Crystal record: La2ScCr (Pmm2)

This crystal was built from Y2ScNb (Pmm2; itself made from HfZr by substitution) by replacing Y by La, then replacing Nb by Cr.

Method
The geometry is from LDA (VASP, 500 eV cutoff) under symmetry constraints. Values from the machine-learned potential MACE-MPA-0 follow a separate relaxation.

Computing times, on virtual CPUs of a shared server
Method | k-points | One run
LDA (VASP) | 13×7×7 | 5.5 min on 2 CPUs
MACE-MPA-0 | n/a | under 1 s on 1 CPU
One run is the wall time to compute the 4-atom cell from scratch, at fixed geometry with those k-points, plus any analysis of its bands, orbitals and charges, which differs between methods.

A machine-learned potential finds that this structure, once disturbed, distorts and gains at least 143 meV per atom. The density of states is a broadened average over interpolated bands, and can be 20% or more from the value at the Fermi level itself. Bulk La2ScCr was computed with parallel spins. At its relaxed geometry under LDA, one antiparallel start ends about 25 meV per magnetic atom higher, and no other order was tried.

Structure
The crystal is orthorhombic (Pmm2). Its primitive cell in JSON:
{"lattice_angstrom": [[3.2811, 0.0, 0.0], [0.0, 5.0241, 0.0], [0.0, 0.0, 5.8153]], "species": ["Sc", "La", "La", "Cr"], "fractional": [[0.5, 0.0, 0.4823], [0.5, 0.5, 0.1576], [0.0, 0.5, 0.707], [0.0, 0.0, 0.9864]]}

Properties
Property | Method and value
Formation energy (eV/atom) | LDA gives 0.582, MACE-MPA-0 gives 0.421
Spin moment per atom (μB) | LDA gives 0.70
Volume per atom (Å³) | LDA gives 23.97, MACE-MPA-0 gives 28.41
Density of states at E_F (states/eV per atom) | LDA gives 1.33

It has no band gap in LDA, and the states at the Fermi level are mainly Cr d, Sc d and La d.

Stability
At 0 K, MACE-MPA-0 finds it unstable, with imaginary vibration at the zone centre (down to 30i cm⁻¹). In LDA it is unstable against its elements.